Tetragonal Ti4Rh5Al from first principles

The starting structure is a calculated one from the Alexandria database (agm003638746).

How was it computed?
We optimised the atoms and lattice with plane-wave r2SCAN in our DFT code, keeping the symmetry. We then ran the hybrid HSE06 (our DFT code) on the result. For comparison we relaxed it with PBEsol (our DFT code) and the machine-learned potential PET-OMAD-S.

Computing times, on virtual CPUs of a shared AMD EPYC server
Method | k-points | One run
r2SCAN (our DFT code) | 10×10×2 | 55 s on 1 CPU
r2SCAN (VASP) | 10×10×2 | not given
PBEsol (our DFT code) | 10×10×2 | 33 s on 1 CPU
r2SCAN+SOC (our DFT code) | 10×10×2 | 56 s on 2 CPUs
HSE06 (our DFT code) | 10×10×2 | 32 s on 6 CPUs
PET-OMAD-S | n/a | under 1 s on 1 CPU
One run is the wall time to compute the 10-atom cell from scratch, at fixed geometry with those k-points, plus any analysis of its bands, orbitals and charges, which differs between methods.

HSE06 tends to make a metal's bands too wide and its moments too large, so a GGA is often nearer to measurement. The density of states is a broadened average over interpolated bands, and can be 20% or more from the value at the Fermi level itself.

Where are the atoms?
The crystal is tetragonal, P4/mmm (No. 123), with a = 2.937 Å, c = 16.726 Å. Its sites are Al 1b (0, 0, 1/2); Ti 2g (0, 0, 0.1020), 2g (0, 0, 0.3062); Rh 1c (1/2, 1/2, 0), 2h (1/2, 1/2, 0.2042), 2h (1/2, 1/2, 0.4064).

What is known of its stability?
At 0 K, PBEsol finds no imaginary vibration at the zone centre, though PET-OMAD-S finds a vibration that is very soft or unstable.

What does the calculation predict?
Property | Method and value
Formation energy (eV/atom) | r2SCAN gives −0.884, PBEsol gives −0.827, PET-OMAD-S gives −0.834
Volume per atom (Å³) | r2SCAN gives 14.43, PBEsol gives 14.18, PET-OMAD-S gives 14.15
Bulk modulus (GPa) | PBEsol gives 210, PET-OMAD-S gives 193
Density of states at E_F (states/eV per atom) | r2SCAN gives 0.90, HSE06 gives 0.64, PBEsol gives 0.93
Shear modulus (GPa) | PBEsol gives 69, PET-OMAD-S gives 62
Debye temperature from elasticity (K) | PBEsol gives 392, PET-OMAD-S gives 371
Highest phonon at Γ (cm⁻¹) | PBEsol gives 348, PET-OMAD-S gives 348

It has no band gap in r2SCAN, and the states at the Fermi level are mainly Ti d and Rh d. It has none in HSE06 either.